Relaxed structures from a DFT study of F on O's site in ZrSiO4 (I41/amd)

They can include metastable forms and reference structures, such as a clean host or a free molecule. Learned potentials proposed many of the starting structures, and made any amorphous part.

A periodic cell (FO63Si16Zr16, charge +1), relaxed in r2SCAN:
96
Lattice="6.6226 -6.6226 5.988 6.6226 6.6226 5.988 -6.6226 -6.6226 5.988" pbc="T T T"
O -1.208 -1.654 2.657
O 1.208 -1.654 2.657
Si 0 -1.652 3.749
Zr 3.334 1.66 3.748
O 3.319 -2.877 4.171
O 3.303 -0.434 4.168
O 0 -2.872 4.817
O 0 -0.424 4.809
Zr 0 -4.959 5.247
Si 3.309 -1.655 5.243
O -4.57 -4.992 5.684
O -2.107 -4.956 5.66
O 2.107 -4.957 5.66
O 4.569 -4.993 5.684
O 2.095 1.659 5.666
O 4.54 1.655 5.667
O 2.09 -1.652 6.319
O 4.536 -1.655 6.308
Si -3.324 -4.964 6.737
Si 3.324 -4.965 6.737
Zr 0 -1.652 6.748
Zr 6.623 -1.634 6.733
Si 3.316 1.658 6.738
Zr 6.622 4.837 6.746
O 6.623 -3.775 7.114
O 0 -6.175 7.151
O 0 -3.734 7.165
O 6.623 0.421 7.161
O 6.623 2.839 7.159
F 6.622 -6.175 7.31
O -3.322 -6.184 7.811
O 3.321 -6.184 7.811
O -3.318 -3.744 7.809
O 3.318 -3.744 7.809
O 3.315 0.439 7.812
O 3.322 2.879 7.809
Zr -3.306 -8.276 8.235
Zr 3.306 -8.276 8.235
Si 0 -4.959 8.227
Zr 3.305 -1.654 8.237
Si 6.623 1.623 8.245
Si 6.622 -4.828 8.307
O -1.22 -8.258 8.647
O 1.22 -8.258 8.647
O 5.405 -1.668 8.652
O 7.84 -1.668 8.652
O -1.216 -1.62 8.681
O 1.216 -1.62 8.681
O -1.215 -4.967 9.304
O 1.215 -4.967 9.304
O 5.389 -4.945 9.309
O 7.857 -4.945 9.309
O 5.404 1.653 9.309
O 7.841 1.653 9.309
Si 0 -8.251 9.711
Zr 3.289 -4.963 9.734
Si 6.622 -1.652 9.73
Zr 3.322 1.656 9.728
Zr 9.923 1.655 9.729
Si 0 -1.618 9.76
O 3.304 -9.499 10.158
O 3.32 -7.057 10.156
O 3.297 -2.873 10.158
O 9.948 -2.873 10.158
O 3.313 -0.43 10.158
O 9.932 -0.43 10.158
O 0 -9.477 10.777
O 0 -7.05 10.801
O 0 -2.873 10.806
O 6.622 -2.878 10.795
O 6.622 -0.431 10.8
O -0.001 -0.419 10.878
Zr 0 -11.529 11.132
Si 3.314 -8.277 11.23
Zr -0.001 -4.981 11.213
Si 3.303 -1.651 11.229
Si 9.942 -1.652 11.229
Zr 6.623 -4.963 11.254
O 2.082 -4.967 11.654
O 4.527 -4.963 11.654
O 2.087 -8.278 12.296
O 4.533 -8.275 12.307
O 4.524 -1.656 12.299
O 8.721 -1.656 12.299
O 2.077 -1.646 12.302
O 11.168 -1.645 12.303
Si 3.306 -4.965 12.726
Zr 6.623 -1.64 12.712
O 6.623 -6.176 13.144
O 6.623 -3.731 13.141
O 3.306 -6.183 13.8
O 3.3 -3.744 13.798
Zr 3.317 -8.276 14.226
Si 6.623 -4.952 14.201
O 5.406 -4.95 15.279
O 7.839 -4.949 15.28

A periodic cell (FO63Si16Zr16, charge -1), relaxed in r2SCAN:
96
Lattice="6.6226 -6.6226 5.988 6.6226 6.6226 5.988 -6.6226 -6.6226 5.988" pbc="T T T"
O -1.215 -1.656 2.659
O 1.215 -1.656 2.659
Si 0 -1.676 3.74
Zr 3.273 1.659 3.746
O 3.303 -2.881 4.164
O 3.291 -0.435 4.163
O 0 -2.918 4.791
O -0.001 -0.471 4.83
Zr 0.001 -5.082 5.206
Si 3.301 -1.658 5.229
O -4.532 -4.986 5.665
O -2.094 -4.976 5.666
O 2.094 -4.976 5.667
O 4.533 -4.984 5.666
O 2.092 1.641 5.692
O 4.53 1.667 5.658
O 2.09 -1.661 6.307
O 4.536 -1.648 6.277
Si -3.32 -4.966 6.739
Si 3.32 -4.966 6.741
Zr 0 -1.706 6.73
Zr 6.623 -1.616 6.705
Si 3.32 1.664 6.742
Zr 6.622 4.93 6.724
O 6.624 -3.785 7.035
F 6.623 -6.261 7.087
O 0 -6.197 7.144
O 0 -3.769 7.144
O 6.622 0.463 7.101
O 6.623 2.87 7.168
O -3.321 -6.182 7.813
O 3.321 -6.183 7.813
O -3.343 -3.739 7.802
O 3.341 -3.738 7.803
O 3.294 0.449 7.811
O 3.324 2.883 7.812
Zr -3.317 -8.271 8.231
Zr 3.317 -8.272 8.23
Si 0 -4.978 8.222
Zr 3.333 -1.634 8.224
Si 6.623 1.633 8.223
O 5.35 -1.44 8.622
O 7.895 -1.437 8.622
O -1.232 -8.273 8.663
O 1.232 -8.272 8.663
Si 6.625 -4.003 8.655
O -1.224 -1.684 8.657
O 1.223 -1.683 8.657
O -1.225 -4.971 9.29
O 1.225 -4.971 9.29
O 5.401 1.624 9.291
O 7.845 1.624 9.291
O 5.404 -4.905 9.352
O 7.84 -4.91 9.351
Si 6.623 -1.894 9.638
Si 0 -8.288 9.714
Zr 3.35 -4.963 9.734
Si 0 -1.667 9.719
Zr 3.31 1.649 9.734
Zr 9.935 1.649 9.736
O 3.32 -9.503 10.152
O 3.333 -7.058 10.15
O 3.347 -2.866 10.156
O 9.896 -2.866 10.156
O 3.274 -0.425 10.167
O 9.971 -0.425 10.167
O 0 -9.508 10.773
O -0.001 -7.063 10.785
O 0 -2.887 10.798
O -0.001 -0.453 10.794
O 6.623 -0.547 10.756
O 6.62 -2.883 11.014
Zr 0 -11.602 11.241
Si 3.321 -8.28 11.217
Zr -0.001 -4.968 11.203
Si 3.31 -1.648 11.228
Si 9.934 -1.648 11.228
Zr 6.622 -5.015 11.301
O 2.092 -4.956 11.646
O 4.53 -4.981 11.68
O 2.087 -8.27 12.265
O 4.532 -8.283 12.296
O 2.08 -1.67 12.291
O 11.165 -1.67 12.29
O 4.506 -1.634 12.322
O 8.738 -1.634 12.322
Si 3.301 -4.958 12.73
Zr 6.623 -1.667 12.722
O 6.622 -6.226 13.182
O 6.623 -3.776 13.22
O 3.328 -6.173 13.799
O 3.297 -3.74 13.8
Zr 3.289 -8.257 14.213
Si 6.622 -5.005 14.257
O 5.398 -4.996 15.317
O 7.847 -4.996 15.317

A periodic cell (FO63Si16Zr16, atomic moments summing to 0.6 μB), relaxed in r2SCAN:
96
Lattice="6.6226 -6.6226 5.988 6.6226 6.6226 5.988 -6.6226 -6.6226 5.988" pbc="T T T"
O -1.215 -1.643 2.66
O 1.215 -1.643 2.66
Si 0 -1.652 3.738
Zr 3.308 1.652 3.749
O 3.307 -2.88 4.166
O 3.302 -0.437 4.166
O 0 -2.888 4.798
O 0 -0.448 4.83
Zr 0 -5.004 5.226
Si 3.306 -1.659 5.234
O -4.538 -4.988 5.666
O -2.095 -4.97 5.666
O 2.096 -4.97 5.666
O 4.538 -4.988 5.667
O 2.093 1.639 5.687
O 4.535 1.658 5.664
O 2.09 -1.66 6.311
O 4.534 -1.651 6.295
Si -3.321 -4.972 6.739
Si 3.321 -4.972 6.739
Zr 0 -1.685 6.734
Zr 6.623 -1.611 6.689
Si 3.321 1.655 6.744
Zr 6.622 4.939 6.732
O 6.624 -3.759 7.037
O 0 -6.19 7.149
F 6.624 -6.224 7.107
O 0 -3.758 7.149
O 6.622 0.45 7.138
O 6.623 2.874 7.165
O -3.311 -6.188 7.813
O 3.311 -6.188 7.814
O -3.333 -3.746 7.804
O 3.332 -3.745 7.804
O 3.315 0.435 7.814
O 3.321 2.876 7.813
Zr -3.315 -8.276 8.231
Zr 3.314 -8.276 8.23
Si 0 -4.972 8.225
Zr 3.309 -1.653 8.23
Si 6.623 1.649 8.233
Si 6.623 -4.175 8.59
O 5.384 -1.597 8.64
O 7.861 -1.596 8.64
O -1.224 -8.271 8.651
O 1.224 -8.271 8.651
O -1.22 -1.673 8.659
O 1.22 -1.672 8.659
O -1.22 -4.964 9.297
O 1.219 -4.964 9.297
O 5.39 -4.93 9.337
O 7.855 -4.93 9.338
O 5.403 1.641 9.302
O 7.842 1.641 9.302
Si 0 -8.277 9.711
Zr 3.315 -4.97 9.736
Si 0 -1.66 9.727
Si 6.622 -1.739 9.708
Zr 9.931 1.65 9.736
Zr 3.314 1.65 9.736
O 3.315 -9.502 10.154
O 3.321 -7.06 10.154
O 3.322 -2.876 10.156
O 9.922 -2.876 10.156
O 3.297 -0.436 10.158
O 9.948 -0.436 10.158
O 0 -9.496 10.773
O 0 -7.054 10.786
O 0 -2.879 10.804
O 6.623 -0.48 10.78
O 0 -0.444 10.801
O 6.622 -2.883 10.893
Zr 0 -11.596 11.217
Si 3.317 -8.281 11.222
Zr -0.001 -4.96 11.213
Si 3.309 -1.656 11.227
Si 9.936 -1.656 11.227
Zr 6.623 -5.013 11.3
O 2.087 -4.964 11.652
O 4.529 -4.983 11.675
O 2.089 -8.273 12.283
O 4.532 -8.282 12.299
O 2.083 -1.661 12.295
O 4.521 -1.651 12.306
O 8.724 -1.651 12.306
O 11.162 -1.661 12.295
Si 3.301 -4.968 12.732
Zr 6.623 -1.656 12.722
O 6.622 -6.209 13.177
O 6.623 -3.763 13.178
O 3.306 -6.187 13.802
O 3.301 -3.747 13.801
Zr 3.313 -8.275 14.219
Si 6.623 -4.981 14.242
O 5.399 -4.976 15.304
O 7.846 -4.976 15.304

A periodic cell (FO167Si42Zr42, charge +1), relaxed in r2SCAN:
252
Lattice="-13.2452 0 5.988 -6.6226 -13.2452 0 3.3113 3.3113 14.9701" pbc="T T T"
O -4.538 -8.282 0.32
Si -3.309 -4.97 0.747
O -6.622 -10.4 1.127
F -6.622 -12.805 1.322
O -9.922 -12.811 1.823
O -3.316 -6.191 1.818
O -3.302 -3.749 1.819
Si -6.623 -4.959 2.247
Zr -3.322 -1.659 2.249
Si -6.622 -11.455 2.32
O -7.837 -8.295 2.663
O -5.409 -8.296 2.663
O -5.406 -1.654 2.672
O -1.208 -1.652 2.653
O -12.032 -11.591 3.319
O -7.855 -11.568 3.319
O -7.842 -4.965 3.318
O -5.402 -4.964 3.316
Zr -9.96 -11.588 3.747
Si -6.623 -8.28 3.745
Zr -9.932 -4.969 3.743
Zr -3.314 -4.969 3.741
Si -6.627 -1.657 3.744
O -9.935 -9.5 4.165
O -9.933 -7.062 4.165
O -3.316 -7.062 4.162
O -9.94 -2.876 4.172
O -3.305 -2.873 4.162
O -3.306 -0.436 4.165
O -13.249 -9.511 4.813
O -6.623 -9.507 4.813
O -13.247 -7.076 4.81
O -6.623 -7.061 4.813
O -6.627 -2.876 4.815
O -6.628 -0.437 4.816
O 0 -0.425 4.807
Zr -13.255 -11.598 5.246
Si -9.935 -8.281 5.239
Zr -13.245 -5.006 5.219
Zr -6.624 -4.966 5.239
Si -9.939 -1.656 5.243
Si -3.309 -1.655 5.239
Zr -6.621 -11.591 5.281
O -17.819 -11.621 5.684
O -15.36 -11.591 5.658
O -11.159 -11.591 5.665
O -8.718 -11.59 5.665
O -11.16 -4.972 5.665
O -8.718 -4.969 5.662
O -4.532 -4.963 5.659
O -2.091 -4.964 5.658
O -15.341 -8.286 6.311
O -11.155 -8.283 6.31
O -8.714 -8.282 6.311
O -4.533 -8.282 6.308
O -11.166 -1.654 6.315
O -8.723 -1.656 6.318
O -4.531 -1.655 6.308
O -2.088 -1.652 6.31
Si -16.574 -11.595 6.737
Si -9.938 -11.589 6.738
Zr -13.246 -8.299 6.736
Zr -6.625 -8.274 6.74
Si -9.937 -4.97 6.736
Si -3.311 -4.963 6.73
Zr -13.244 -1.794 6.745
Zr -6.622 -1.661 6.737
O -13.25 -10.381 7.161
O -6.618 -10.373 7.169
O -13.246 -6.213 7.155
O -6.624 -6.188 7.158
O -13.245 -3.792 7.159
O -6.626 -3.749 7.158
O -6.629 0.43 7.161
O 0.005 0.438 7.169
O -16.566 -10.373 7.806
O -9.935 -10.37 7.81
O -9.934 -6.189 7.809
O -3.312 -6.183 7.8
O -9.943 -3.748 7.806
O -3.31 -3.744 7.804
O -9.948 0.433 7.812
O -3.312 0.437 7.809
Si -13.242 -11.598 8.236
Zr -16.552 -8.28 8.232
Zr -9.935 -8.279 8.234
Zr -3.31 -8.275 8.22
Si -13.245 -5.014 8.242
Si -6.624 -4.968 8.231
Zr -9.923 -1.66 8.238
Zr -3.311 -1.65 8.233
Si 0.005 1.655 8.248
O -12.037 -1.653 8.64
O -14.465 -8.29 8.659
O -12.027 -8.288 8.657
O -7.842 -8.28 8.657
O -5.403 -8.277 8.656
O -7.841 -1.656 8.66
O -5.403 -1.656 8.655
O -1.217 -1.653 8.658
O -18.636 -11.568 9.309
O -14.462 -11.595 9.308
O -12.024 -11.594 9.307
O -14.466 -4.983 9.303
O -12.025 -4.983 9.305
O -7.844 -4.967 9.303
O -5.404 -4.967 9.302
O -1.217 1.656 9.313
O 1.226 1.656 9.319
Zr -16.53 -11.59 9.738
Zr -9.932 -11.587 9.732
Si -13.245 -8.286 9.732
Si -6.623 -8.278 9.729
Zr -9.931 -4.97 9.731
Zr -3.311 -4.954 9.717
Si -13.245 -1.653 9.733
Si -6.619 -1.655 9.732
Si 0.002 -1.653 9.732
O -3.311 -7.045 10.139
O -16.555 -9.501 10.153
O -9.933 -9.497 10.156
O -9.934 -7.059 10.155
O -9.939 -2.874 10.152
O -3.312 -2.867 10.151
O -9.939 -0.437 10.154
O -3.31 -0.43 10.154
O -13.244 -9.503 10.807
O -6.621 -9.495 10.807
O -13.245 -7.063 10.801
O -6.624 -7.059 10.803
O -13.245 -2.874 10.798
O -6.622 -2.875 10.803
O -6.621 -0.435 10.805
O 0.006 -0.434 10.807
Si -16.557 -8.28 11.224
Si -9.935 -8.277 11.227
Si -3.312 -8.266 11.196
Zr -13.244 -4.972 11.229
Zr -6.623 -4.964 11.224
Si -9.936 -1.656 11.229
Si -3.311 -1.648 11.226
Zr -6.614 1.653 11.235
Zr 0.003 1.656 11.237
O -4.531 -4.948 11.642
O -2.09 -4.948 11.642
O -17.772 -11.594 11.656
O -15.334 -11.592 11.654
O -11.152 -4.966 11.65
O -8.712 -4.967 11.652
O -4.526 1.661 11.655
O -2.086 1.662 11.656
O 2.096 1.688 11.681
O -15.338 -8.278 12.297
O -11.151 -8.277 12.303
O -8.713 -8.276 12.3
O -4.525 -8.263 12.284
O -11.156 -1.653 12.3
O -8.715 -1.655 12.299
O -4.53 -1.649 12.3
O -2.091 -1.648 12.299
Zr -13.244 -8.281 12.725
Zr -6.636 -8.28 12.718
Si -9.932 -4.965 12.723
Si -3.311 -4.931 12.707
Zr -13.244 -1.661 12.729
Zr -6.623 -1.656 12.725
Zr -0.002 -1.658 12.724
Si -9.929 1.654 12.73
Si -3.306 1.664 12.726
O -13.244 -6.186 13.145
O -13.243 -3.748 13.146
O -6.621 -3.75 13.147
O -13.247 -10.371 13.155
O -6.618 -10.366 13.157
O -6.607 -6.194 13.152
O -6.623 0.436 13.153
O 0.007 0.437 13.155
O -16.554 -10.371 13.8
O -9.928 -10.363 13.801
O -9.929 -6.185 13.796
O -3.311 -6.162 13.772
O -9.933 -3.745 13.796
O -3.31 -3.731 13.798
O -9.93 0.437 13.805
O -3.307 0.445 13.799
Zr -3.312 -8.214 14.122
Zr -9.931 -8.274 14.224
Si -13.243 -4.968 14.219
Si -6.619 -4.968 14.22
Zr -9.932 -1.654 14.221
Zr -3.311 -1.638 14.218
Si -6.624 1.655 14.227
Si 0.006 1.657 14.226
O -14.464 -8.277 14.644
O -12.022 -8.278 14.647
O -7.82 -8.276 14.64
O -12.024 -1.654 14.647
O -7.841 -1.656 14.647
O -5.401 -1.653 14.648
O -1.218 -1.655 14.645
O -5.361 -8.308 14.667
O -14.463 -4.966 15.29
O -12.024 -4.967 15.292
O -7.837 -4.968 15.294
O -5.395 -4.97 15.29
O -7.842 1.654 15.305
O -5.403 1.656 15.298
O -1.211 1.657 15.301
O 1.233 1.657 15.298
Si -13.244 -8.278 15.716
Si -6.607 -8.282 15.718
Zr -9.932 -4.965 15.714
Zr -3.311 -4.931 15.714
Si -6.622 -1.655 15.719
Zr -9.93 1.658 15.73
Zr -3.313 1.661 15.718
O -16.556 -9.493 16.133
O -9.93 -9.496 16.143
O -9.931 -7.058 16.141
O -9.933 -2.874 16.141
O -3.31 -2.871 16.146
O -3.31 -0.431 16.143
O -9.933 -0.429 16.154
O -13.246 -9.495 16.794
O -13.245 -7.06 16.791
O -6.615 -7.06 16.788
O -13.244 -2.873 16.792
O -6.617 -2.877 16.791
O -6.628 -0.437 16.796
Si -9.936 -8.277 17.213
Zr -13.244 -4.966 17.21
Zr -6.627 -4.966 17.214
Si -9.933 -1.656 17.214
Zr -6.624 1.654 17.221
O -11.155 -4.977 17.637
O -8.715 -4.976 17.638
O -4.534 1.657 17.641
O -8.716 1.687 17.668
O -15.344 -8.263 18.272
O -11.156 -8.28 18.287
O -11.151 -1.663 18.29
O -8.716 -1.664 18.29
Zr -13.235 -8.282 18.704
Si -9.936 -4.984 18.707
Si -9.933 1.686 18.745
O -13.261 -6.195 19.139
O -13.243 -3.751 19.136
O -6.626 2.878 19.143
O -9.933 0.434 19.793
O -9.933 2.887 19.862
Si -13.248 -4.971 20.207
O -12.02 -1.66 20.634

A periodic cell (FO167Si42Zr42, charge -1), relaxed in r2SCAN:
252
Lattice="-13.2452 0 5.988 -6.6226 -13.2452 0 3.3113 3.3113 14.9701" pbc="T T T"
O -4.538 -8.265 0.291
Si -3.302 -4.947 0.743
O -6.624 -10.397 1.046
F -6.622 -12.883 1.09
O -9.927 -12.802 1.832
O -3.273 -6.162 1.814
O -3.309 -3.728 1.815
Si -6.622 -4.969 2.231
Zr -3.309 -1.641 2.252
O -7.895 -8.044 2.632
O -5.352 -8.044 2.632
Si -6.625 -10.623 2.666
O -5.4 -1.658 2.674
O -1.216 -1.642 2.659
O -12.017 -11.581 3.324
O -7.844 -4.987 3.298
O -5.4 -4.985 3.298
O -7.843 -11.509 3.378
O -5.409 -11.511 3.376
Si -6.623 -8.512 3.646
Zr -9.934 -4.971 3.738
Zr -3.309 -4.966 3.736
Si -6.62 -1.684 3.749
Zr -9.898 -11.577 3.759
O -9.9 -9.48 4.175
O -9.982 -7.039 4.185
O -3.265 -7.036 4.184
O -9.931 -2.878 4.165
O -3.306 -2.872 4.168
O -3.303 -0.434 4.174
O -13.253 -9.507 4.819
O -6.622 -7.167 4.773
O -13.249 -7.067 4.816
O -6.624 -2.911 4.807
O -6.623 -0.457 4.817
O -0.002 -0.444 4.839
O -6.625 -9.499 5.036
Zr -13.246 -11.603 5.244
Si -9.942 -8.264 5.249
Zr -6.623 -5.083 5.203
Zr -13.24 -4.984 5.238
Si -9.933 -1.66 5.238
Si -3.31 -1.655 5.242
Zr -6.627 -11.617 5.326
O -17.777 -11.617 5.656
O -15.346 -11.584 5.676
O -11.161 -11.582 5.675
O -8.723 -11.614 5.711
O -11.155 -4.954 5.67
O -8.714 -4.984 5.655
O -4.53 -4.982 5.653
O -2.086 -4.949 5.667
O -15.338 -8.278 6.305
O -11.17 -8.291 6.315
O -8.744 -8.253 6.345
O -4.504 -8.253 6.343
O -11.155 -1.659 6.306
O -8.719 -1.654 6.313
O -4.53 -1.657 6.313
O -2.094 -1.659 6.32
Si -16.575 -11.585 6.747
Zr -13.255 -8.293 6.745
Zr -6.624 -8.289 6.742
Si -9.929 -4.965 6.734
Si -3.314 -4.967 6.729
Zr -13.245 -1.688 6.724
Zr -6.626 -1.687 6.724
Si -9.955 -11.593 6.759
O -6.624 -6.191 7.145
O -13.251 -10.381 7.163
O -6.628 -10.397 7.247
O -13.245 -6.195 7.16
O -13.246 -3.76 7.161
O -6.625 -3.754 7.156
O -6.631 0.423 7.163
O -0.004 0.405 7.207
O -16.601 -10.356 7.807
O -9.945 -10.376 7.833
O -9.944 -6.179 7.814
O -3.299 -6.182 7.808
O -9.925 -3.743 7.806
O -3.322 -3.748 7.804
O -9.943 0.44 7.818
O -3.336 0.431 7.829
Si -13.264 -11.602 8.236
Zr -9.935 -8.276 8.237
Zr -3.312 -8.279 8.233
Zr -16.581 -8.249 8.228
Si -13.244 -4.978 8.234
Si -6.624 -4.972 8.219
Zr -3.318 -1.657 8.237
Zr -9.937 -1.645 8.233
Si -0.005 1.623 8.284
O -12.029 -1.645 8.646
O -14.464 -8.283 8.661
O -12.025 -8.281 8.664
O -7.853 -8.277 8.682
O -5.393 -8.278 8.682
O -7.849 -1.661 8.657
O -5.407 -1.663 8.655
O -1.225 -1.668 8.665
O -14.482 -11.584 9.308
O -12.042 -11.597 9.311
O -14.459 -4.963 9.308
O -12.023 -4.97 9.304
O -7.842 -4.979 9.299
O -5.405 -4.981 9.295
O -1.229 1.616 9.347
O 1.22 1.617 9.346
Zr -16.601 -11.579 9.743
Si -13.248 -8.278 9.732
Si -6.623 -8.286 9.737
Zr -9.934 -4.966 9.727
Zr -3.31 -4.968 9.718
Si -6.628 -1.657 9.725
Si -0.003 -1.663 9.733
Si -13.245 -1.633 9.723
Zr -3.327 1.656 9.745
O -16.595 -9.48 10.161
O -9.935 -9.499 10.169
O -9.935 -7.056 10.163
O -3.304 -7.057 10.155
O -9.942 -2.875 10.154
O -3.315 -2.876 10.152
O -9.946 -0.435 10.159
O -3.319 -0.437 10.159
O -13.241 -9.496 10.808
O -6.623 -9.508 10.811
O -13.242 -7.056 10.804
O -6.622 -7.065 10.811
O -13.243 -2.87 10.787
O -6.625 -2.878 10.796
O -6.628 -0.439 10.8
O -0.002 -0.449 10.813
Zr -13.262 -11.586 11.222
Si -16.552 -8.262 11.235
Si -9.931 -8.275 11.235
Si -3.307 -8.276 11.23
Zr -13.245 -4.964 11.222
Zr -6.625 -4.972 11.217
Si -9.941 -1.655 11.227
Si -3.314 -1.658 11.226
Zr -0.005 1.647 11.248
O -8.716 -4.966 11.647
O -4.532 -4.956 11.632
O -2.089 -4.955 11.635
O -17.777 -11.616 11.697
O -15.34 -11.579 11.662
O -11.154 -4.964 11.652
O 2.093 1.645 11.664
O -4.541 1.66 11.658
O -2.1 1.659 11.666
O -15.323 -8.29 12.301
O -11.15 -8.273 12.307
O -8.711 -8.277 12.308
O -4.531 -8.275 12.296
O -11.154 -1.659 12.307
O -8.718 -1.656 12.296
O -4.535 -1.654 12.295
O -2.093 -1.655 12.296
Zr -13.243 -8.279 12.727
Zr -6.617 -8.279 12.732
Si -9.934 -4.966 12.723
Si -3.311 -4.961 12.704
Zr -13.247 -1.671 12.725
Zr -6.628 -1.653 12.719
Zr 0.002 -1.659 12.723
Si -9.924 1.651 12.745
Si -3.322 1.666 12.731
O -13.241 -6.188 13.147
O -6.626 -6.185 13.141
O -13.239 -3.751 13.145
O -6.634 -3.744 13.134
O -6.627 0.439 13.147
O -13.244 -10.368 13.151
O -6.628 -10.372 13.154
O -0.005 0.436 13.156
O -16.554 -10.376 13.818
O -9.938 -10.36 13.803
O -9.93 -6.185 13.797
O -3.312 -6.182 13.76
O -9.931 -3.747 13.795
O -3.313 -3.734 13.771
O -9.917 0.43 13.815
O -3.317 0.446 13.801
Zr -9.926 -8.273 14.23
Zr -3.309 -8.272 14.23
Si -13.239 -4.97 14.219
Si -6.629 -4.962 14.209
Zr -9.936 -1.66 14.225
Zr -3.313 -1.636 14.213
Si -6.621 1.657 14.222
Si -0.003 1.657 14.228
O -14.46 -8.279 14.649
O -12.02 -8.278 14.65
O -5.4 -8.305 14.64
O -7.847 -1.644 14.635
O -5.411 -1.645 14.639
O -1.212 -1.644 14.64
O -7.832 -8.266 14.662
O -12.026 -1.666 14.654
O -14.461 -4.966 15.287
O -12.02 -4.968 15.291
O -7.844 -4.962 15.284
O -5.398 -4.951 15.26
O -7.838 1.657 15.297
O -5.4 1.66 15.292
O -1.222 1.667 15.298
O 1.222 1.657 15.292
Si -13.241 -8.28 15.72
Si -6.602 -8.271 15.731
Zr -9.923 -4.97 15.726
Zr -3.312 -4.91 15.683
Si -6.631 -1.641 15.711
Zr -9.928 1.651 15.732
Zr -3.311 1.663 15.727
O -9.935 -7.059 16.147
O -9.93 -2.879 16.143
O -3.311 -2.827 16.076
O -9.931 -0.442 16.149
O -3.31 -0.418 16.149
O -16.552 -9.502 16.153
O -9.928 -9.494 16.15
O -13.241 -9.499 16.793
O -13.241 -7.059 16.79
O -6.58 -7.042 16.791
O -13.246 -2.883 16.791
O -6.662 -2.853 16.783
O -6.621 -0.423 16.784
Si -9.924 -8.276 17.226
Zr -13.24 -4.971 17.209
Zr -6.598 -4.937 17.211
Si -9.932 -1.662 17.218
Zr -6.615 1.657 17.214
O -11.153 -4.973 17.641
O -8.717 -4.974 17.642
O -8.711 1.645 17.642
O -4.527 1.651 17.64
O -15.33 -8.274 18.285
O -11.15 -8.286 18.294
O -11.154 -1.665 18.286
O -8.718 -1.654 18.295
Zr -13.244 -8.282 18.719
Si -9.933 -4.977 18.715
Si -9.929 1.648 18.716
O -13.243 -6.188 19.129
O -13.236 -3.747 19.127
O -6.619 2.869 19.134
O -9.931 0.425 19.787
O -9.928 2.867 19.78
Si -13.24 -4.967 20.2
O -12.02 -1.641 20.624

A periodic cell (FO63Si16Zr16, charge +1), relaxed in HSE06:
96
Lattice="6.6226 -6.6226 5.988 6.6226 6.6226 5.988 -6.6226 -6.6226 5.988" pbc="T T T"
O -1.205 -1.656 2.648
O 1.204 -1.655 2.648
Si 0 -1.65 3.745
Zr 3.332 1.659 3.749
O 3.317 -2.873 4.166
O 3.303 -0.44 4.163
O 0 -2.864 4.819
O 0 -0.427 4.81
Zr -0.001 -4.956 5.246
Si 3.31 -1.655 5.243
O -4.569 -4.992 5.679
O -2.114 -4.958 5.656
O 2.114 -4.958 5.656
O 4.568 -4.992 5.679
O 2.099 1.66 5.662
O 4.536 1.655 5.662
O 2.094 -1.654 6.324
O 4.532 -1.655 6.313
Si -3.328 -4.966 6.737
Si 3.327 -4.966 6.737
Zr 0 -1.646 6.747
Zr 6.623 -1.633 6.73
Si 3.316 1.658 6.737
Zr 6.623 4.826 6.743
O 0 -6.166 7.146
O 6.623 -3.783 7.114
O 0 -3.737 7.161
O 6.623 0.426 7.159
O 6.622 2.834 7.153
F 6.622 -6.174 7.313
O -3.325 -6.179 7.817
O 3.325 -6.179 7.817
O -3.319 -3.749 7.813
O 3.318 -3.749 7.813
O 3.317 0.445 7.817
O 3.324 2.874 7.814
Zr -3.304 -8.276 8.234
Zr 3.303 -8.276 8.236
Si 0 -4.957 8.229
Zr 3.307 -1.651 8.237
Si 6.623 1.624 8.248
Si 6.623 -4.831 8.311
O -1.216 -8.258 8.643
O 1.216 -8.258 8.643
O 5.411 -1.669 8.647
O 7.834 -1.669 8.647
O -1.213 -1.621 8.678
O 1.213 -1.621 8.678
O -1.214 -4.965 9.307
O 1.214 -4.965 9.307
O 5.396 -4.937 9.316
O 7.849 -4.938 9.316
O 5.407 1.651 9.314
O 7.838 1.651 9.315
Si 0 -8.252 9.711
Zr 3.29 -4.964 9.739
Si 6.622 -1.651 9.731
Zr 3.322 1.653 9.728
Zr 9.924 1.654 9.727
Si 0 -1.62 9.759
O 3.306 -9.496 10.154
O 3.32 -7.062 10.151
O 3.297 -2.869 10.153
O 9.948 -2.869 10.154
O 3.311 -0.435 10.155
O 9.934 -0.435 10.155
O 0 -9.475 10.781
O 0 -7.053 10.803
O -0.001 -2.868 10.812
O 6.623 -2.872 10.801
O 6.622 -0.433 10.804
O 0 -0.424 10.881
Zr 0 -11.521 11.119
Si 3.313 -8.277 11.231
Zr 0 -4.985 11.207
Si 3.304 -1.652 11.23
Si 9.942 -1.652 11.23
Zr 6.622 -4.963 11.261
O 2.086 -4.967 11.651
O 4.523 -4.963 11.651
O 2.09 -8.278 12.301
O 4.528 -8.277 12.312
O 4.52 -1.655 12.305
O 8.726 -1.654 12.305
O 2.08 -1.65 12.307
O 11.165 -1.65 12.307
Si 3.307 -4.965 12.726
Zr 6.622 -1.64 12.712
O 6.623 -6.172 13.138
O 6.623 -3.736 13.137
O 3.305 -6.178 13.805
O 3.299 -3.748 13.802
Zr 3.315 -8.274 14.225
Si 6.623 -4.953 14.201
O 5.411 -4.95 15.284
O 7.835 -4.95 15.284
